Relaxed structures from a DFT study of P on O's site in ZrO2 (Pca21)

They can include metastable forms and reference structures, such as a clean host or a free molecule. Learned potentials proposed many of the starting structures, and made any amorphous part.

A periodic cell (O63PZr32, charge +1), relaxed in r2SCAN:
96
Lattice="10.5722 0 0 5.2861 -10.1442 0 5.2861 0 -10.1948" pbc="T T T"
O 19.831 -10.004 -9.032
O 9.26 -4.827 -8.957
O 6.712 -0.134 -8.97
O 14.656 -9.955 -8.925
O 17.289 -5.306 -8.909
O 12.024 -5.223 -8.899
O 14.655 -4.905 -8.909
O 11.94 -0.266 -8.942
O 16.647 -7.94 -8.391
O 13.858 -7.302 -8.354
O 5.966 -2.86 -8.386
O 13.91 -2.173 -8.399
O 11.223 -2.977 -8.3
O 8.609 -2.143 -8.332
O 8.965 -7.421 -8.205
P 10.591 -8.071 -8.092
Zr 18.25 -9.076 -7.651
Zr 7.69 -3.843 -7.668
Zr 10.408 -1.226 -7.658
Zr 5.122 -1.117 -7.688
Zr 13.141 -9.057 -7.599
Zr 15.691 -6.26 -7.644
Zr 13.124 -3.84 -7.632
Zr 10.439 -5.78 -7.535
O 9.133 -9.975 -6.388
O 14.473 -9.968 -6.387
O 6.493 -5.256 -6.38
O 14.449 -4.892 -6.365
O 6.572 -0.271 -6.377
O 11.792 -0.181 -6.395
O 11.861 -5.151 -6.275
O 9.107 -4.741 -6.319
O 4.583 -2.192 -5.87
O 7.25 -7.955 -5.835
O 12.588 -7.999 -5.781
O 15.171 -7.261 -5.827
O 7.214 -2.895 -5.809
O 12.517 -2.832 -5.814
O 9.894 -2.137 -5.763
O 9.921 -7.055 -5.627
Zr 10.743 -8.883 -5.208
Zr 16.038 -8.949 -5.096
Zr 8.093 -6.246 -5.086
Zr 13.395 -6.249 -5.074
Zr 5.45 -3.87 -5.103
Zr 8.073 -1.196 -5.098
Zr 13.408 -1.176 -5.097
Zr 10.749 -3.809 -5.003
O 9.369 -9.913 -3.857
O 14.623 -9.941 -3.866
O 11.997 -0.182 -3.86
O 6.709 -5.257 -3.813
O 12.018 -5.241 -3.783
O 14.651 -4.877 -3.82
O 9.354 -4.849 -3.783
O 6.693 -0.173 -3.847
O 5.991 -7.983 -3.255
O 11.285 -7.941 -3.288
O 13.938 -7.246 -3.275
O 6.003 -2.874 -3.268
O 3.373 -2.172 -3.276
O 8.638 -2.196 -3.271
O 8.606 -7.226 -3.225
O 11.313 -2.876 -3.227
Zr 7.803 -8.97 -2.587
Zr 13.03 -8.942 -2.606
Zr 5.139 -6.258 -2.563
Zr 10.405 -6.259 -2.568
Zr 10.395 -1.176 -2.611
Zr 5.14 -1.149 -2.593
Zr 7.77 -3.903 -2.547
Zr 13.085 -3.875 -2.541
O 14.435 -9.982 -1.366
O 9.171 -9.948 -1.287
O 6.507 -5.28 -1.259
O 11.812 -5.279 -1.264
O 3.881 -4.888 -1.287
O 9.15 -4.89 -1.252
O 1.277 -0.274 -1.346
O 6.519 -0.181 -1.298
O 4.54 -7.265 -0.76
O 9.868 -2.192 -0.753
O 7.197 -7.978 -0.732
O 12.524 -7.963 -0.712
O 9.861 -7.266 -0.712
O 1.965 -2.923 -0.678
O 7.213 -2.911 -0.71
O 4.59 -2.178 -0.723
Zr 5.419 -9.029 -0.225
Zr 13.366 -6.225 -0.071
Zr 8.085 -1.191 -0.064
Zr 10.74 -8.968 -0.03
Zr 8.083 -6.279 -0.002
Zr 5.456 -3.872 -0.035
Zr 10.724 -3.889 -0.02
Zr 2.816 -1.183 -0.024

A periodic cell (O127PZr64, charge -1), relaxed in r2SCAN:
192
Lattice="0 10.1442 10.1948 0 10.1442 -10.1948 -10.5722 10.1442 0" pbc="T T T"
O -1.309 10.257 -9.036
O -9.094 20.037 -8.978
O -3.925 15.049 -8.943
O -6.525 15.415 -8.925
O -7.2 18.092 -8.363
O -2.111 13.211 -8.308
Zr -0.135 9.041 -7.678
Zr -2.772 11.371 -7.679
Zr -5.456 14.039 -7.661
Zr -8.1 16.411 -7.648
O -1.451 10.293 -6.387
O -4.078 15.039 -6.377
O -6.712 15.39 -6.377
O -9.233 19.939 -6.347
O -0.694 7.956 -5.832
O -3.314 12.324 -5.803
O -5.985 13.033 -5.816
O -8.598 17.334 -5.763
O -3.382 17.435 -5.841
O -5.993 18.066 -5.827
O -0.679 13.206 -5.563
O -8.485 22.374 -5.633
Zr -10.366 21.519 -5.213
Zr -2.474 8.962 -5.118
Zr -5.112 11.333 -5.121
Zr -7.772 14.037 -5.109
Zr -2.494 14.039 -5.064
Zr -10.411 16.413 -5.109
Zr -5.13 16.386 -5.095
Zr -7.757 19.073 -5.079
O -1.218 10.376 -3.865
O -1.218 5.261 -3.826
O -3.864 9.955 -3.837
O -6.5 10.336 -3.836
O -9.156 15.011 -3.813
O -3.878 15.041 -3.807
O -6.516 15.403 -3.815
O -1.228 15.444 -3.785
O -9.164 20.099 -3.83
O -3.858 20.104 -3.824
O -6.501 20.474 -3.806
O -9.137 25.184 -3.803
O -1.928 7.972 -3.278
O -4.587 12.33 -3.275
O -7.23 13.024 -3.276
O -9.871 17.403 -3.258
O -4.584 17.411 -3.272
O -1.945 18.096 -3.292
O -1.993 13.083 -3.178
O -7.227 18.094 -3.232
O -9.874 22.472 -3.243
O -7.211 23.199 -3.225
Zr -0.17 3.885 -2.555
Zr -2.792 6.265 -2.561
Zr -5.44 8.965 -2.573
Zr -0.159 9.001 -2.6
Zr -8.085 11.317 -2.575
Zr -2.797 11.328 -2.572
Zr -0.168 14.026 -2.563
Zr -8.104 16.386 -2.552
Zr -8.108 21.476 -2.583
Zr -5.462 14.024 -2.548
Zr -2.813 16.398 -2.54
Zr -5.452 19.104 -2.544
O -1.416 5.261 -1.283
O -4.056 9.952 -1.286
O -6.697 10.342 -1.282
O -1.416 10.339 -1.297
O -9.363 15.02 -1.263
O -4.085 15.009 -1.268
O -6.732 15.389 -1.261
O -1.434 15.407 -1.254
O -9.349 20.098 -1.285
O -4.076 20.104 -1.277
O -6.715 20.487 -1.272
O -9.364 25.175 -1.267
O -5.976 7.948 -0.757
O -0.714 18.091 -0.756
O -0.741 2.864 -0.736
O -3.34 7.26 -0.726
O -0.703 7.976 -0.729
O -8.659 12.321 -0.739
O -3.348 12.32 -0.711
O -6.011 13.021 -0.719
O -0.7 13.036 -0.705
O -8.635 17.401 -0.714
O -3.369 17.372 -0.722
O -5.993 18.102 -0.711
O -8.626 22.471 -0.717
O -3.353 22.474 -0.714
O -5.98 23.193 -0.699
O -8.623 27.527 -0.709
Zr -10.437 11.268 -0.125
Zr -2.501 3.9 -0.001
Zr -5.138 6.243 -0.026
Zr -7.744 8.942 -0.027
Zr -2.474 8.966 -0.018
Zr -5.106 11.328 -0.018
Zr -7.793 14.01 0.016
Zr -2.481 14.031 -0.01
Zr -10.409 16.427 -0.032
Zr -5.138 16.386 -0.003
Zr -7.767 19.114 -0.017
Zr -2.511 19.09 -0.021
Zr -10.402 21.477 -0.021
Zr -5.135 21.474 -0.002
Zr -7.78 24.18 -0.007
Zr -10.418 26.556 0.006
O -1.301 5.386 1.243
O -3.843 9.961 1.267
O -6.446 10.289 1.268
O -1.211 10.345 1.256
O -9.179 15.048 1.292
O -3.866 15.027 1.275
O -6.52 15.394 1.283
O -1.218 15.399 1.278
O -9.151 20.097 1.264
O -3.879 20.104 1.269
O -6.518 20.477 1.27
O -9.154 25.175 1.28
O -4.583 7.268 1.79
O -4.581 12.329 1.827
O -7.217 13.001 1.823
O -1.939 13.035 1.83
O -9.881 17.401 1.84
O -4.586 17.404 1.82
O -7.227 18.107 1.826
O -1.925 18.082 1.805
O -9.866 22.473 1.824
O -4.61 22.453 1.847
O -7.233 23.18 1.826
O -9.864 27.563 1.845
O -1.956 8 1.854
P -10.197 12.068 2.256
Zr -2.861 6.289 2.523
Zr -0.164 8.972 2.534
Zr -2.796 11.332 2.531
Zr -5.446 14.033 2.545
Zr -0.158 14.037 2.538
Zr -2.794 16.41 2.532
Zr -5.435 19.118 2.531
Zr -8.092 21.472 2.532
Zr -0.25 4.183 2.621
Zr -5.413 8.942 2.555
Zr -7.919 11.242 2.578
Zr -8.081 16.416 2.552
O -4.036 9.96 3.821
O -1.411 10.348 3.806
O -4.067 15.027 3.822
O -6.709 15.401 3.827
O -1.426 15.405 3.819
O -9.347 20.109 3.804
O -4.06 20.119 3.805
O -6.703 20.483 3.813
O -9.361 25.159 3.826
O -1.476 5.369 3.875
O -6.617 10.285 3.873
O -9.344 15.079 3.868
O -0.689 7.991 4.399
O -3.339 12.331 4.375
O -5.967 13.03 4.374
O -0.703 13.034 4.374
O -8.631 17.428 4.376
O -3.348 17.404 4.362
O -5.983 18.105 4.366
O -8.63 22.475 4.372
Zr -2.477 8.97 5.074
Zr -5.105 11.324 5.098
Zr -7.756 14.024 5.122
Zr -2.479 14.041 5.082
Zr -10.409 16.438 5.146
Zr -5.117 16.401 5.083
Zr -7.756 19.116 5.079
Zr -10.408 21.474 5.077
O -1.225 10.342 6.347
O -9.148 20.104 6.34
O -3.854 15.033 6.369
O -6.491 15.406 6.374
O -4.581 12.333 6.928
O -1.941 13.031 6.913
O -9.849 17.411 6.936
O -4.568 17.408 6.911
O -7.218 18.103 6.915
O -9.876 22.46 6.93
Zr -0.18 8.959 7.606
Zr -2.811 11.337 7.631
Zr -5.441 14.035 7.645
Zr -8.08 16.4 7.651
O -1.44 10.299 8.863
O -4.061 15.038 8.91
O -6.707 15.402 8.919
O -9.325 20.046 8.861

A periodic cell (O127PZr64, charge +1), relaxed in r2SCAN:
192
Lattice="0 10.1442 10.1948 0 10.1442 -10.1948 -10.5722 10.1442 0" pbc="T T T"
O -9.116 20.012 -8.998
O -3.922 15.053 -8.945
O -6.526 15.422 -8.93
O -0.946 10.833 -8.717
O -7.21 18.099 -8.36
O -2.098 13.237 -8.271
P -10.382 22.07 -8.012
Zr -5.468 14.063 -7.658
Zr -8.083 16.399 -7.654
Zr -0.087 8.934 -7.602
Zr -2.856 11.437 -7.587
O -1.438 10.317 -6.357
O -4.079 15.05 -6.374
O -6.708 15.402 -6.374
O -9.231 19.95 -6.329
O -0.687 7.951 -5.829
O -3.358 12.351 -5.765
O -5.997 13.037 -5.825
O -8.605 17.347 -5.779
O -3.376 17.44 -5.833
O -5.989 18.081 -5.824
O -8.578 22.446 -5.821
O -0.713 13.182 -5.62
Zr -10.378 21.514 -5.182
Zr -2.476 8.982 -5.098
Zr -5.144 11.345 -5.09
Zr -7.768 14.039 -5.111
Zr -2.496 14.064 -5.062
Zr -10.397 16.392 -5.101
Zr -5.133 16.398 -5.091
Zr -7.743 19.066 -5.064
O -1.22 5.267 -3.828
O -3.859 9.964 -3.827
O -6.5 10.319 -3.835
O -1.208 10.376 -3.839
O -9.16 15.009 -3.817
O -3.888 15.034 -3.806
O -6.519 15.406 -3.812
O -1.23 15.438 -3.799
O -9.151 20.119 -3.826
O -3.848 20.113 -3.811
O -6.493 20.471 -3.809
O -9.136 25.189 -3.815
O -1.923 7.972 -3.286
O -7.214 13.022 -3.292
O -9.861 17.409 -3.265
O -4.574 17.413 -3.274
O -1.942 18.098 -3.266
O -9.854 22.493 -3.292
O -7.207 23.172 -3.274
O -4.598 12.325 -3.246
O -1.982 13.08 -3.196
O -7.217 18.095 -3.232
Zr -0.169 3.898 -2.566
Zr -2.79 6.267 -2.565
Zr -5.426 8.959 -2.569
Zr -0.153 8.998 -2.58
Zr -8.044 11.299 -2.621
Zr -2.793 11.333 -2.556
Zr -0.162 14.024 -2.562
Zr -8.103 16.391 -2.551
Zr -2.809 16.381 -2.565
Zr -8.093 21.469 -2.561
Zr -5.46 14.029 -2.539
Zr -5.444 19.109 -2.543
O -1.413 5.263 -1.283
O -4.049 9.952 -1.279
O -6.683 10.345 -1.287
O -1.413 10.344 -1.279
O -9.352 15.02 -1.265
O -4.076 15.034 -1.266
O -6.723 15.401 -1.26
O -1.426 15.421 -1.26
O -9.346 20.1 -1.276
O -4.069 20.1 -1.265
O -6.704 20.484 -1.262
O -9.351 25.167 -1.28
O -5.974 7.942 -0.765
O -8.607 12.328 -0.77
O -0.731 2.88 -0.747
O -3.34 7.263 -0.732
O -0.705 7.974 -0.729
O -3.348 12.333 -0.707
O -6.001 13.041 -0.699
O -0.696 13.043 -0.708
O -8.628 17.4 -0.709
O -3.368 17.392 -0.749
O -5.982 18.096 -0.715
O -0.7 18.106 -0.717
O -8.632 22.478 -0.73
O -3.345 22.494 -0.716
O -5.982 23.179 -0.719
O -8.621 27.52 -0.709
Zr -10.327 11.318 -0.275
Zr -2.506 3.918 -0.009
Zr -5.128 6.24 -0.035
Zr -7.724 8.926 -0.037
Zr -2.474 8.971 -0.009
Zr -5.104 11.331 -0.021
Zr -7.784 14.028 0.011
Zr -2.48 14.04 -0.007
Zr -10.407 16.428 -0.036
Zr -5.154 16.377 0.001
Zr -2.532 19.026 -0.046
Zr -7.753 19.11 -0.005
Zr -10.401 21.479 -0.008
Zr -5.111 21.485 0
Zr -7.774 24.175 -0.009
Zr -10.401 26.532 -0.016
O -1.299 5.39 1.25
O -3.844 9.973 1.276
O -6.455 10.289 1.265
O -1.204 10.349 1.276
O -9.209 15.008 1.3
O -3.862 15.057 1.277
O -6.527 15.377 1.287
O -1.23 15.444 1.28
O -9.125 20.11 1.272
O -3.73 20.182 1.27
O -6.462 20.461 1.28
O -9.159 25.171 1.269
O -4.588 7.275 1.787
O -4.603 12.337 1.829
O -7.322 12.979 1.835
O -1.945 13.052 1.83
O -9.875 17.405 1.83
O -4.526 17.462 1.767
O -7.203 18.09 1.826
O -1.888 18.237 1.799
O -9.866 22.482 1.833
O -7.233 23.181 1.822
O -1.955 8.006 1.86
O -4.619 22.483 1.851
O -9.868 27.528 1.86
Zr -2.868 6.307 2.523
Zr -0.16 8.976 2.544
Zr -7.969 11.172 2.549
Zr -2.797 11.34 2.539
Zr -0.164 14.043 2.537
Zr -8.098 16.413 2.548
Zr -2.79 16.44 2.531
Zr -8.09 21.48 2.549
Zr -0.292 4.17 2.615
Zr -5.411 8.948 2.555
Zr -5.459 14.021 2.56
Zr -5.423 19.117 2.553
O -4.046 9.969 3.83
O -1.421 10.357 3.833
O -4.068 15.061 3.794
O -6.729 15.397 3.826
O -1.427 15.421 3.817
O -9.358 20.116 3.807
O -4.084 20.147 3.822
O -6.715 20.481 3.822
O -9.352 25.158 3.821
O -1.468 5.374 3.86
O -6.643 10.301 3.858
O -9.37 15.073 3.853
O -3.347 17.44 4.331
O -5.983 18.097 4.346
O -0.69 8 4.412
O -3.352 12.35 4.364
O -5.979 13.034 4.376
O -0.698 13.046 4.381
O -8.637 17.42 4.365
O -8.636 22.471 4.396
Zr -2.483 8.975 5.089
Zr -5.104 11.332 5.107
Zr -7.774 14.021 5.101
Zr -2.478 14.045 5.076
Zr -10.405 16.44 5.135
Zr -5.121 16.4 5.082
Zr -7.763 19.106 5.07
Zr -10.416 21.475 5.091
O -9.147 20.096 6.324
O -1.22 10.34 6.399
O -3.855 15.036 6.355
O -6.492 15.404 6.368
O -4.561 12.331 6.933
O -1.932 13.03 6.907
O -9.849 17.406 6.938
O -4.557 17.412 6.894
O -7.211 18.097 6.906
O -9.875 22.437 6.98
Zr -0.175 8.932 7.613
Zr -5.441 14.03 7.631
Zr -8.067 16.394 7.642
Zr -2.802 11.344 7.653
O -9.283 20.036 8.82
O -4.056 15.034 8.9
O -6.7 15.394 8.912
O -1.426 10.307 8.98

A periodic cell (O127PZr64, charge +3), relaxed in r2SCAN:
192
Lattice="0 10.1442 10.1948 0 10.1442 -10.1948 -10.5722 10.1442 0" pbc="T T T"
O -9.252 20.01 -9.03
O -1.216 10.402 -8.911
O -3.91 15.015 -8.92
O -6.545 15.467 -8.912
O -1.817 13.076 -8.371
O -7.326 18.269 -8.227
Zr -0.226 8.929 -7.655
Zr -2.808 11.369 -7.647
Zr -5.473 14.065 -7.645
Zr -8.114 16.421 -7.63
O -1.424 10.343 -6.367
O -4.077 15.047 -6.358
O -6.726 15.407 -6.364
O -9.33 20.015 -6.365
O -6.627 20.399 -6.264
O -8.665 22.553 -6.041
O -0.706 13.052 -5.856
O -3.416 17.475 -5.862
O -0.73 7.962 -5.816
O -3.345 12.351 -5.811
O -5.999 13.044 -5.805
O -6 18.055 -5.792
O -8.633 17.366 -5.75
Zr -2.5 8.966 -5.097
Zr -5.131 11.347 -5.106
Zr -7.781 14.045 -5.098
Zr -2.497 14.031 -5.056
Zr -10.432 16.398 -5.1
Zr -5.129 16.379 -5.072
Zr -10.48 21.455 -5.081
Zr -7.752 19.024 -5.002
O -1.232 5.276 -3.813
O -3.873 9.972 -3.817
O -1.228 10.346 -3.822
O -6.517 10.366 -3.82
O -9.177 15.024 -3.82
O -3.861 15.03 -3.793
O -6.519 15.407 -3.804
O -1.204 15.396 -3.793
O -9.159 20.136 -3.834
O -3.866 20.113 -3.806
O -6.502 20.479 -3.771
O -9.128 25.221 -3.778
O -9.829 22.529 -3.38
O -1.944 7.976 -3.266
O -4.594 12.347 -3.252
O -1.925 13.016 -3.276
O -9.87 17.42 -3.26
O -4.58 17.41 -3.254
O -1.936 18.086 -3.289
O -7.211 23.172 -3.308
O -7.251 13.058 -3.223
O -7.22 18.106 -3.212
Zr -0.181 3.888 -2.562
Zr -5.449 8.983 -2.571
Zr -8.093 11.334 -2.564
Zr -8.111 16.393 -2.564
Zr -2.8 6.271 -2.55
Zr -0.171 8.971 -2.543
Zr -2.82 11.335 -2.543
Zr -5.461 14.04 -2.53
Zr -0.153 14.038 -2.536
Zr -2.819 16.408 -2.528
Zr -5.432 19.112 -2.514
Zr -8.086 21.474 -2.542
O -1.41 5.249 -1.278
O -4.072 9.951 -1.268
O -6.71 10.344 -1.281
O -1.435 10.35 -1.276
O -9.344 15.024 -1.287
O -6.723 15.437 -1.263
O -1.437 15.416 -1.257
O -9.357 20.119 -1.282
O -4.061 20.117 -1.254
O -9.369 25.187 -1.255
O -4.092 15.036 -1.243
O -6.712 20.491 -1.246
O -8.659 22.509 -0.758
O -0.704 2.873 -0.694
O -3.354 7.257 -0.703
O -6.015 7.926 -0.743
O -0.724 7.985 -0.715
O -3.378 12.352 -0.72
O -6.064 13.038 -0.673
O -0.728 13.031 -0.733
O -8.655 17.413 -0.72
O -3.372 17.409 -0.7
O -5.991 18.111 -0.687
O -0.714 18.121 -0.712
O -3.346 22.485 -0.713
O -5.998 23.182 -0.722
O -8.637 27.516 -0.674
O -8.691 12.306 -0.613
Zr -7.745 8.909 -0.088
Zr -10.464 11.233 -0.126
Zr -7.822 14.083 -0.076
Zr -2.488 3.898 -0.016
Zr -5.129 6.217 -0.043
Zr -2.494 8.983 0.001
Zr -5.11 11.344 -0.029
Zr -2.491 14.052 0.003
Zr -10.417 16.442 -0.038
Zr -5.155 16.396 0.031
Zr -7.766 19.119 0
Zr -2.51 19.102 -0.003
Zr -10.419 21.483 -0.002
Zr -5.129 21.491 0.016
Zr -7.792 24.189 0.009
Zr -10.44 26.541 0.012
O -1.363 5.443 1.234
O -6.411 10.232 1.22
O -3.848 9.995 1.29
O -1.22 10.36 1.272
O -3.88 15.032 1.299
O -9.232 15.054 1.256
O -6.56 15.285 1.299
O -1.244 15.416 1.287
O -9.15 20.11 1.273
O -3.854 20.118 1.291
O -6.504 20.484 1.292
O -9.166 25.181 1.288
O -4.64 7.25 1.784
O -4.705 12.344 1.84
O -1.97 13.046 1.829
O -9.911 17.405 1.843
O -4.61 17.393 1.85
O -7.227 18.089 1.825
O -1.97 18.125 1.825
O -9.869 22.497 1.819
O -4.544 22.511 1.838
O -7.213 23.183 1.817
O -1.995 8.033 1.878
O -9.906 27.523 1.876
O -7.597 12.937 1.965
Zr -2.9 6.329 2.529
Zr -0.18 8.996 2.546
Zr -7.945 10.707 2.493
Zr -2.819 16.402 2.547
Zr -8.102 21.485 2.547
Zr -0.38 4.253 2.604
Zr -5.352 8.91 2.609
Zr -2.813 11.352 2.553
P -9.099 12.757 2.608
Zr -0.17 14.044 2.551
Zr -5.425 14.058 2.621
Zr -8.13 16.445 2.562
Zr -5.445 19.125 2.555
O -4.054 9.992 3.847
O -1.435 10.375 3.821
O -4.088 15.052 3.832
O -6.729 15.441 3.847
O -1.446 15.415 3.83
O -9.364 20.131 3.815
O -4.059 20.128 3.822
O -6.71 20.5 3.824
O -9.365 25.185 3.823
O -1.497 5.385 3.889
O -9.389 15.129 3.887
O -0.706 8.015 4.408
O -3.39 12.377 4.364
O -6.041 13.044 4.394
O -0.715 13.05 4.388
O -3.36 17.418 4.375
O -8.64 17.455 4.382
O -5.99 18.139 4.395
O -8.645 22.493 4.386
Zr -2.488 8.99 5.087
Zr -5.124 11.349 5.13
Zr -2.484 14.05 5.106
Zr -5.119 16.453 5.108
Zr -7.773 19.148 5.09
Zr -10.419 21.488 5.093
Zr -7.737 14.147 5.171
Zr -10.417 16.487 5.169
O -1.24 10.35 6.373
O -3.87 15.048 6.376
O -6.506 15.429 6.388
O -9.16 20.119 6.355
O -4.574 12.345 6.934
O -1.943 13.04 6.929
O -4.579 17.419 6.932
O -7.233 18.129 6.943
O -9.852 17.424 6.966
O -9.88 22.462 6.968
Zr -0.189 8.965 7.608
Zr -2.82 11.346 7.639
Zr -5.442 14.034 7.652
Zr -8.079 16.425 7.679
O -1.419 10.33 8.905
O -4.051 15.021 8.91
O -6.708 15.391 8.924
O -9.341 20.075 8.863

A periodic cell (O127PZr64, atomic moments summing to 0.6 μB), relaxed in r2SCAN:
192
Lattice="0 10.1442 10.1948 0 10.1442 -10.1948 -10.5722 10.1442 0" pbc="T T T"
O -1.237 10.345 -8.99
O -9.11 20.031 -8.985
O -3.911 15.027 -8.937
O -6.52 15.413 -8.928
O -7.21 18.097 -8.356
O -2.025 13.16 -8.304
Zr -0.134 8.993 -7.681
Zr -2.812 11.361 -7.671
Zr -5.46 14.04 -7.659
Zr -8.094 16.4 -7.653
O -1.411 10.34 -6.406
O -4.085 15.043 -6.373
O -6.715 15.391 -6.375
O -9.244 19.967 -6.368
O -0.692 7.966 -5.839
O -3.334 12.33 -5.811
O -5.99 13.03 -5.82
O -8.608 17.345 -5.778
O -3.395 17.449 -5.849
O -5.996 18.066 -5.825
O -8.505 22.388 -5.692
O -0.698 13.189 -5.621
Zr -10.363 21.53 -5.202
Zr -2.46 8.978 -5.128
Zr -5.117 11.334 -5.116
Zr -7.772 14.033 -5.11
Zr -2.501 14.036 -5.065
Zr -10.411 16.408 -5.112
Zr -5.132 16.387 -5.089
Zr -7.759 19.063 -5.072
O -1.21 10.373 -3.87
O -1.218 5.263 -3.83
O -3.858 9.955 -3.841
O -6.498 10.332 -3.836
O -9.156 15.013 -3.819
O -3.877 15.04 -3.803
O -6.516 15.4 -3.812
O -1.222 15.431 -3.785
O -9.16 20.104 -3.839
O -3.854 20.104 -3.824
O -6.499 20.47 -3.81
O -9.132 25.184 -3.805
O -1.927 7.972 -3.293
O -4.588 12.33 -3.273
O -7.226 13.023 -3.279
O -9.868 17.404 -3.266
O -4.579 17.41 -3.27
O -1.936 18.086 -3.299
O -9.867 22.479 -3.272
O -1.982 13.07 -3.2
O -7.224 18.091 -3.238
O -7.208 23.188 -3.245
Zr -0.169 3.883 -2.568
Zr -2.789 6.265 -2.568
Zr -5.435 8.959 -2.574
Zr -0.158 8.998 -2.601
Zr -8.071 11.309 -2.591
Zr -2.797 11.325 -2.572
Zr -0.163 14.025 -2.559
Zr -8.102 16.383 -2.553
Zr -8.101 21.472 -2.582
Zr -5.461 14.024 -2.542
Zr -2.811 16.398 -2.54
Zr -5.446 19.105 -2.543
O -1.412 5.253 -1.286
O -4.054 9.949 -1.287
O -6.692 10.337 -1.282
O -1.416 10.337 -1.3
O -9.359 15.013 -1.266
O -4.083 15.023 -1.265
O -6.731 15.389 -1.259
O -1.432 15.409 -1.256
O -9.348 20.098 -1.291
O -4.07 20.105 -1.276
O -6.712 20.484 -1.275
O -9.357 25.169 -1.272
O -0.747 2.85 -0.772
O -5.976 7.937 -0.76
O -3.338 7.255 -0.729
O -0.707 7.974 -0.736
O -8.656 12.311 -0.749
O -3.355 12.324 -0.717
O -6.017 13.023 -0.71
O -0.704 13.034 -0.712
O -8.637 17.4 -0.717
O -3.362 17.395 -0.718
O -5.992 18.099 -0.714
O -0.703 18.098 -0.741
O -8.629 22.471 -0.729
O -3.349 22.474 -0.716
O -5.981 23.183 -0.714
O -8.617 27.516 -0.705
Zr -10.417 11.256 -0.197
Zr -2.49 3.893 -0.011
Zr -5.13 6.231 -0.037
Zr -7.736 8.927 -0.032
Zr -2.476 8.967 -0.02
Zr -5.108 11.325 -0.022
Zr -7.798 14.007 0.013
Zr -2.484 14.033 -0.008
Zr -10.406 16.43 -0.043
Zr -5.141 16.386 0.003
Zr -7.764 19.113 -0.021
Zr -2.494 19.091 -0.012
Zr -10.403 21.475 -0.024
Zr -5.133 21.473 -0.011
Zr -7.776 24.173 -0.01
Zr -10.413 26.542 -0.004
O -1.321 5.404 1.236
O -3.848 9.96 1.266
O -6.449 10.281 1.271
O -1.212 10.345 1.253
O -9.192 15.046 1.294
O -3.87 15.028 1.276
O -6.528 15.375 1.283
O -1.223 15.408 1.277
O -9.149 20.095 1.26
O -3.862 20.105 1.267
O -6.51 20.473 1.268
O -9.153 25.168 1.275
O -4.594 7.26 1.78
O -4.6 12.327 1.825
O -7.29 12.976 1.841
O -1.944 13.037 1.827
O -9.891 17.393 1.842
O -4.583 17.404 1.819
O -7.226 18.102 1.821
O -1.927 18.112 1.813
O -9.865 22.473 1.819
O -4.598 22.465 1.835
O -7.228 23.175 1.82
O -9.869 27.543 1.843
O -1.964 8.008 1.857
P -10.164 12.168 2.154
Zr -2.88 6.305 2.523
Zr -0.165 8.975 2.531
Zr -2.801 11.333 2.528
Zr -5.461 14.023 2.549
Zr -0.159 14.036 2.535
Zr -2.801 16.408 2.534
Zr -5.438 19.114 2.532
Zr -8.093 21.471 2.53
Zr -0.278 4.27 2.629
Zr -5.407 8.932 2.557
Zr -7.929 11.163 2.573
Zr -8.083 16.42 2.553
O -4.043 9.965 3.82
O -1.416 10.351 3.804
O -4.075 15.032 3.811
O -6.719 15.397 3.827
O -1.428 15.41 3.817
O -9.348 20.111 3.798
O -4.054 20.117 3.804
O -6.7 20.482 3.811
O -9.361 25.161 3.823
O -1.498 5.393 3.889
O -6.623 10.279 3.871
O -9.357 15.093 3.872
O -0.688 8 4.403
O -3.344 12.335 4.367
O -5.969 13.03 4.377
O -0.702 13.037 4.37
O -8.632 17.43 4.376
O -3.343 17.413 4.361
O -5.983 18.102 4.358
O -8.631 22.474 4.37
Zr -2.479 8.975 5.071
Zr -5.103 11.328 5.102
Zr -7.761 14.022 5.116
Zr -2.48 14.04 5.076
Zr -5.116 16.402 5.082
Zr -7.754 19.116 5.075
Zr -10.409 21.474 5.072
Zr -10.41 16.454 5.161
O -1.225 10.34 6.348
O -9.148 20.099 6.33
O -3.852 15.033 6.362
O -6.489 15.404 6.37
O -4.574 12.331 6.926
O -1.938 13.029 6.898
O -9.844 17.404 6.946
O -4.566 17.403 6.911
O -7.216 18.1 6.912
O -9.871 22.45 6.933
Zr -0.181 8.949 7.595
Zr -2.809 11.339 7.628
Zr -5.439 14.034 7.636
Zr -8.068 16.394 7.649
O -9.309 20.03 8.84
O -1.437 10.29 8.865
O -4.051 15.026 8.906
O -6.699 15.394 8.915
